Hexagonal Fe3PbSb2 from first principles

Fe3PbSb2 was built from FeSn (P6/mmm) by replacing 33.3% of the Sn by Pb in an ordered pattern, then replacing Sn by Sb.

Structure relaxed by r2SCAN in our DFT code. Also run on that structure: PBEsol+SOC (VASP). Relaxed separately: the hybrid HSE06 (our DFT code) and PBEsol (our DFT code).

Computing times, on virtual CPUs of a shared AMD EPYC server
Method | k-points | One run
r2SCAN (our DFT code) | 8×8×8 | 2 min on 1 CPU
r2SCAN (VASP) | 8×8×8 | not given
PBEsol (our DFT code) | 8×8×8 | 2.1 min on 1 CPU
PBEsol+SOC (VASP) | 8×8×8 | not given
r2SCAN+rVV10 (our DFT code) | 8×8×8 | 78 s on 1 CPU
HSE06 (our DFT code) | 7×7×7 | 3 min on 12 CPUs
PBEsol+DMFT (w2dynamics) | 10×10×10 | not given
One run is the wall time to compute the 6-atom cell from scratch, at fixed geometry with those k-points, plus any analysis of its bands, orbitals and charges, which differs between methods. DMFT's k-points and times are for primitive cells, which can have fewer atoms, and one run covers its bands and all the iterations of its loop.

r2SCAN tends to overstate a metal's moments. HSE06 tends to make a metal's bands too wide and its moments too large, so a GGA is often nearer to measurement. The density of states is a broadened average over interpolated bands, and can be 20% or more from the value at the Fermi level itself. Bulk Fe3PbSb2 was computed with parallel spins. At its relaxed geometry under PBEsol, the lower of two antiparallel starts ends within 15 meV per magnetic atom, so the true order is left open. That test may not hold for r2SCAN, which finds much larger moments.

The crystal is hexagonal (P-6m2). Its primitive cell in POSCAR format:
Fe3PbSb2
1.0
2.706 4.6869 0
-5.4119 0 0
0 0 4.6684
Fe Sb Pb
3 2 1
Direct
0.0127 0.5063 0
0.4937 0.9873 0
0.4937 0.5063 0
0 0 0
0.3333 0.6667 0.5
0.6667 0.3333 0.5

Property | r2SCAN | HSE06 | PBEsol | PBEsol+SOC
Formation energy (eV/atom) | 0.189 | 0.103 | 0.181 | n/a
Spin moment per atom (μB) | 1.43 | 1.61 | 1.08 | 1.24
Volume per atom (Å³) | 19.74 | 20.68 | 18.13 | n/a
Bulk modulus (GPa) | n/a | n/a | 90 | n/a
Density of states at E_F (states/eV per atom) | 0.46 | 0.39 | 0.91 | 0.89
Shear modulus (GPa) | n/a | n/a | 45 | n/a
Debye temperature from elasticity (K) | n/a | n/a | 277 | n/a
Highest phonon at Γ (cm⁻¹) | 228 | 238 | 225 | n/a

It has no band gap in r2SCAN. It has none in HSE06 either. Dynamical mean-field theory (PBEsol+DMFT in w2dynamics; U = 6.6 eV and J = 0.82 eV on Fe d; a static U of 2 eV on Sb p) describes the paramagnet at 600 K. Such results depend on U and J, and some true Mott insulators stay metals. The paramagnet is a metal whose quasiparticles are damped, so its mass enhancement is rough. It has a mass enhancement of 4.8 and unscreened d moments of up to 1.9 μB.

At 0 K, r2SCAN finds no imaginary vibration at the zone centre. In r2SCAN it is unstable against its elements.